Relaxed structures: AlGaP2

In AlGaP2, one Ga atom in 6 (site 1 of 2) was replaced by B or Mg. All runs used one cell of 24 atoms, in which the atoms and the lattice relaxed.

B substituting for Ga (site 1 of 2) in AlGaP2 (P-4m2), 1 in 6, relaxed in PBE (Quantum ESPRESSO):
{"group": "I-42m", "cell": {"a": 5.423, "c": 32.554}, "sites": [["Al", "4d", 0, 0.5, 0.25], ["Al", "4e", 0, 0, 0.1656], ["Al", "4e", 0, 0, 0.337], ["B", "2b", 0, 0, 0.5], ["Ga", "2a", 0, 0, 0], ["Ga", "8h", 0, 0.5, 0.0786], ["P", "8i", 0.2218, 0.2218, 0.4642], ["P", "8i", 0.2441, 0.2441, 0.1216], ["P", "8i", 0.2469, 0.2469, 0.2929]]}

Mg substituting for Ga (site 1 of 2) in AlGaP2 (P-4m2), 1 in 6, relaxed in PBE (Quantum ESPRESSO):
{"group": "I-42m", "cell": {"a": 5.498, "c": 33.59}, "sites": [["Al", "4d", 0, 0.5, 0.25], ["Al", "4e", 0, 0, 0.1673], ["Al", "4e", 0, 0, 0.3315], ["Ga", "2a", 0, 0, 0], ["Ga", "8h", 0, 0.5, 0.0852], ["Mg", "2b", 0, 0, 0.5], ["P", "8i", 0.241, 0.241, 0.9554], ["P", "8i", 0.2472, 0.2472, 0.6271], ["P", "8i", 0.2486, 0.2486, 0.791]]}
